Computed properties of P2TaNbO8 (Immm)

P2TaNbO8 was built from SbTaO4 (Cmmm; itself made from SnO2 by substitution) by replacing Sb by P, then replacing 50% of the Ta by Nb in an ordered pattern.

Method
Structure relaxed by PBEsol in a DFT program. Relaxed separately: the machine-learned potential MACE-MPA-0+D3(BJ).

Computing times, on virtual CPUs of a shared Intel Xeon (Granite Rapids) server
Method | k-points | One run
PBEsol | 6×6×6 | 60 s on 1 CPU
r2SCAN | 6×6×6 | 44 s on 1 CPU
HSE06 | 3×3×3 | 62 s on 1 CPU
MACE-MPA-0+D3(BJ) | n/a | under 1 s on 1 CPU
One run is the wall time to compute the 12-atom cell from scratch, at fixed geometry with those k-points, plus any analysis of its bands, orbitals and charges, which differs between methods.

A machine-learned potential finds that this structure, once disturbed, distorts and gains at least 7 meV per atom. The formation energy's elemental references include orthorhombic P.

Structure
{"space_group": "Immm (No. 71)", "abc_angstrom": [5.352, 6.487, 6.536], "angles": [90, 90, 90], "sites": [["O", "8m", 0.2525, 0, 0.2465], ["O", "4h", 0, 0.1789, 0.5], ["O", "4g", 0, 0.322, 0], ["P", "4f", 0.2481, 0.5, 0], ["Nb", "2a", 0, 0, 0], ["Ta", "2b", 0.5, 0, 0]]}

Ta has 6 O at 2.08 to 2.09 Å; Nb has 6 O at 2.09 to 2.10 Å; P has 6 O at 1.66 to 1.78 Å.

Properties
Formation energy (eV/atom): PBEsol gives −2.086, MACE-MPA-0+D3(BJ) gives −2.057
Volume per atom (Å³): PBEsol gives 9.45, MACE-MPA-0+D3(BJ) gives 9.99
Bulk modulus (GPa): PBEsol gives 275
Shear modulus (GPa): PBEsol gives 150

It has no band gap in PBEsol.

Stability
At 0 K, PBEsol finds it unstable, with imaginary vibration at the zone centre (down to 385i cm⁻¹).